CoCuAg2 (P4/mmm)

This crystal was derived from CoCuAl2 (P4/mmm; itself made from NiAl by substitution) by replacing Al by Ag.

Method
VASP relaxed the cell in PBE, with PBE PAW potentials (Co, Cu, Ag), a 500 eV cutoff, Gaussian smearing of 0.1 eV. That geometry also served for all-electron LDA (VWN) (FLEUR). A copy was also relaxed with the machine-learned potential MACE-MPA-0.

Computing times, on virtual CPUs of a shared server
Method | k-points | One run
PBE (VASP) | 13×13×6 | not given
LDA (VWN) (FLEUR) | 13×13×6 | 15 min on 1 CPU
MACE-MPA-0 | n/a | under 1 s on 1 CPU
One run is the wall time to compute the 4-atom cell from scratch, at fixed geometry with those k-points, plus any analysis of its bands, orbitals and charges, which differs between methods.

The cell's proportions changed by 37% as it relaxed. A machine-learned potential finds that this structure, once disturbed, distorts and gains at least 23 meV per atom. Bulk CoCuAg2 was computed with parallel spins. At its relaxed geometry under PBE, the lower of two antiparallel starts ends within 15 meV per magnetic atom, so the true order is left open.

Structure
The crystal is tetragonal (P4/mmm). Its primitive cell in POSCAR format:
CoCuAg2
1.0
2.7439 0 0
0 2.7439 0
0 0 7.8281
Ag Co Cu
2 1 1
Direct
0.5 0.5 0.2498
0.5 0.5 0.7502
0 0 0.5
0 0 0

Properties
Property | Method and value
Formation energy (eV/atom) | PBE gives 0.289, MACE-MPA-0 gives 0.301
Spin moment per atom (μB) | PBE gives 0.44, LDA (VWN) gives 0.43
Volume per atom (Å³) | PBE gives 14.73, MACE-MPA-0 gives 14.87
Bulk modulus (GPa) | MACE-MPA-0 gives 111

It has no band gap in PBE, and the states at the Fermi level are mainly Co d.

Stability
At 0 K, MACE-MPA-0 finds it unstable, with imaginary vibration in a supercell of 64 atoms (down to 95i cm⁻¹). In PBE it is unstable against its elements.